Relaxed structures: HgZnSe2

In HgZnSe2, one Hg atom in 7 was replaced by Ga, Sb or Au. All runs used one cell of 28 atoms, in which the atoms and the lattice relaxed.

Ga substituting for Hg in HgZnSe2 (R3m), 1 in 7, relaxed in PBE (VASP):
{"group": "R3", "cell": {"a": 11.127, "c": 20.966}, "sites": [["Ga", "3a", 0, 0, 0.0036], ["Hg", "9b", 0.0532, 0.2373, 0.6612], ["Hg", "9b", 0.138, 0.71, 0.9969], ["Se", "3a", 0, 0, 0.382], ["Se", "3a", 0, 0, 0.8815], ["Se", "9b", 0.0439, 0.2376, 0.5337], ["Se", "9b", 0.0443, 0.2245, 0.0461], ["Se", "9b", 0.1423, 0.7144, 0.8688], ["Se", "9b", 0.149, 0.7189, 0.3856], ["Zn", "3a", 0, 0, 0.499], ["Zn", "9b", 0.0468, 0.2335, 0.1658], ["Zn", "9b", 0.1449, 0.7156, 0.5032]]}

Sb substituting for Hg in HgZnSe2 (R3m), 1 in 7, relaxed in PBE (VASP):
{"group": "R3", "cell": {"a": 11.14, "c": 21.574}, "sites": [["Hg", "9b", 0.0527, 0.8151, 0.6724], ["Hg", "9b", 0.1516, 0.4348, 0.005], ["Sb", "3a", 0, 0, 0.9946], ["Se", "3a", 0, 0, 0.1424], ["Se", "3a", 0, 0, 0.6163], ["Se", "9b", 0.0504, 0.8081, 0.7968], ["Se", "9b", 0.0523, 0.8062, 0.2858], ["Se", "9b", 0.1405, 0.4302, 0.6105], ["Se", "9b", 0.1443, 0.4281, 0.1307], ["Zn", "3a", 0, 0, 0.5002], ["Zn", "9b", 0.0494, 0.8136, 0.1707], ["Zn", "9b", 0.1443, 0.4283, 0.4935]]}

Au substituting for Hg in HgZnSe2 (R3m), 1 in 7, spin-polarized, relaxed in PBE (VASP):
{"group": "R3", "cell": {"a": 11.123, "c": 20.965}, "sites": [["Au", "3a", 0, 0, 0.0057], ["Hg", "9b", 0.0539, 0.8114, 0.669], ["Hg", "9b", 0.1411, 0.4259, 0.0027], ["Se", "3a", 0, 0, 0.1287], ["Se", "3a", 0, 0, 0.6175], ["Se", "9b", 0.0483, 0.8094, 0.797], ["Se", "9b", 0.0491, 0.8094, 0.2843], ["Se", "9b", 0.1423, 0.4282, 0.1307], ["Se", "9b", 0.1506, 0.4403, 0.618], ["Zn", "3a", 0, 0, 0.4987], ["Zn", "9b", 0.0471, 0.8118, 0.1655], ["Zn", "9b", 0.1436, 0.4292, 0.4994]]}
